MgBe4CdTe6 (P3)

This crystal was derived from ZnTe (P63mc) by replacing 16.7% of the Zn by Cd in an ordered pattern, then replacing Zn by Be, then replacing 20% of the Be by Mg in an ordered pattern.

Method
Our DFT code relaxed the cell in r2SCAN, with our DFT code's soft PAW datasets, plane waves to 500 eV, Gaussian smearing of 0.02 eV. That geometry also served for G0W0@PBEsol (VASP). A copy was also relaxed with PBEsol (our DFT code).

Computing times, on virtual CPUs of a shared AMD EPYC server
Method | k-points | One run
r2SCAN (our DFT code) | 4×4×4 | 93 s on 1 CPU
PBEsol (our DFT code) | 4×4×4 | 50 s on 1 CPU
HSE06 (VASP) | 2×3×3 | not given
G0W0@PBEsol (VASP) | 2×2×2 | not given
evGW@r2SCAN (VASP) | 2×2×2 | not given
One run is the wall time to compute the 12-atom cell from scratch, at fixed geometry with those k-points, plus any analysis of its bands, orbitals and charges, which differs between methods.

The G0W0@PBEsol gap is rough, as its basis and k-mesh aren't fully converged. Spin-orbit coupling is left out of the properties listed below, though the crystal holds Te.

Properties
Property | r2SCAN | G0W0@PBEsol | PBEsol
Band gap (eV) | 2.52 | 2.94 | 2.02
Formation energy (eV/atom) | −0.517 | n/a | −0.376
Volume per atom (Å³) | 26.33 | n/a | 25.59
Mean static permittivity | 8.7 | n/a | 9.2

In r2SCAN the gap is indirect; the valence edge is mainly Te p. evGW@r2SCAN tends to overestimate gaps. The self-consistent evGW@r2SCAN in the program VASP gives a band gap of 3.35 eV.

Stability
At 0 K, r2SCAN finds no imaginary vibration at the zone centre. Its r2SCAN energy of mixing from Be5CdTe6 and Mg5CdTe6 in the P31m structure is +42 meV/atom.

Structure
The crystal is trigonal (P3). Its primitive cell in fractional coordinates:
a, b, c = 6.941, 7.25, 7.25 Å; α, β, γ = 120°, 90°, 90°
Cd 0.0138 0.3333 0
Mg 0.0119 0.6667 0.6667
Be 0.9994 0 0.3333
Be 0.506 0.9994 0.6567
Be 0.506 0.3239 0.3339
Be 0.506 0.6767 0.0094
Te 0.4153 0.3333 0
Te 0.4089 0.6667 0.6667
Te 0.3651 0 0.3333
Te 0.8592 0.9947 0.634
Te 0.8592 0.306 0.3386
Te 0.8592 0.6993 0.0274